Relaxed structures: PtSe2

In PtSe2, one Pt atom in 9 was replaced by Cr, Nb or In. All runs used one cell of 27 atoms, in which the atoms and the lattice relaxed.

Cr substituting for Pt in PtSe2 (P-3m1), 1 in 9, spin-polarized, relaxed in rev-vdW-DF2 (VASP):
{"group": "R-3m", "cell": {"a": 11.283, "c": 15.204}, "sites": [["Cr", "3a", 0, 0, 0], ["Pt", "6c", 0, 0, 0.3325], ["Pt", "18f", 0, 0.3324, 0], ["Se", "18h", 0.1093, 0.2186, 0.9138], ["Se", "18h", 0.1106, 0.5553, 0.9138], ["Se", "18h", 0.1106, 0.5553, 0.2484]]}

Nb substituting for Pt in PtSe2 (P-3m1), 1 in 9, relaxed in rev-vdW-DF2 (VASP):
27
Lattice="5.5879 3.227 -5.2757 5.5717 -3.2927 5.2281 0.0649 -6.4699 -5.2266" pbc="T T T"
Se 1.977 -5.354 -6.987
Se 5.576 -5.468 -6.55
Se 9.43 -5.469 -6.551
Se 3.677 -2.18 -6.551
Se 7.428 -2.205 -6.561
Se 5.601 1.159 -6.554
Pt 7.517 -6.514 -5.243
Nb 0.508 -6.207 -5.191
Pt 5.559 -3.284 -5.25
Pt 9.288 -3.284 -5.231
Pt 7.424 -0.054 -5.232
Se 3.68 -4.369 -3.939
Se 7.433 -4.369 -3.916
Se 5.557 -1.12 -3.917
Se 5.546 -5.442 -1.318
Se 3.685 -2.218 -1.318
Se 7.438 -2.201 -1.323
Pt 7.38 -6.622 -0.036
Pt 5.568 -3.28 0.011
Pt 9.312 -3.267 -0.016
Pt 3.58 -0.04 -0.036
Se 9.454 -1.038 1.226
Se 7.441 -4.39 1.307
Se 5.545 -1.103 1.307
Se 3.704 -4.355 1.354
Se 5.548 -7.532 1.508
Se 1.879 -1.171 1.512

In substituting for Pt in PtSe2 (P-3m1), 1 in 9, relaxed in rev-vdW-DF2 (VASP):
{"group": "R-3m", "cell": {"a": 11.388, "c": 15.412}, "sites": [["In", "3a", 0, 0, 0], ["Pt", "6c", 0, 0, 0.3325], ["Pt", "18f", 0, 0.3358, 0], ["Se", "18h", 0.0963, 0.5481, 0.5788], ["Se", "18h", 0.1105, 0.221, 0.5828], ["Se", "18h", 0.1108, 0.2216, 0.2481]]}
